Relaxed structures: Sn2PtS6

In Sn2PtS6, every S atom was replaced by Se or Te. Each began in the structure of Sn2PtS6, and the atoms and the lattice relaxed within its symmetry.

Sn2PtSe6 (P-3m1), held on the lattice of Sn2PtS6, relaxed in PBE+D3(BJ) (GPAW):
{"group": "P-3m1", "cell": {"a": 3.632, "c": 16.379}, "sites": [["Pt", "1a", 0, 0, 0], ["Se", "2d", "1/3", "2/3", 0.0814], ["Se", "2d", "1/3", "2/3", 0.4239], ["Se", "2d", "1/3", "2/3", 0.7764], ["Sn", "2c", 0, 0, 0.3239]]}
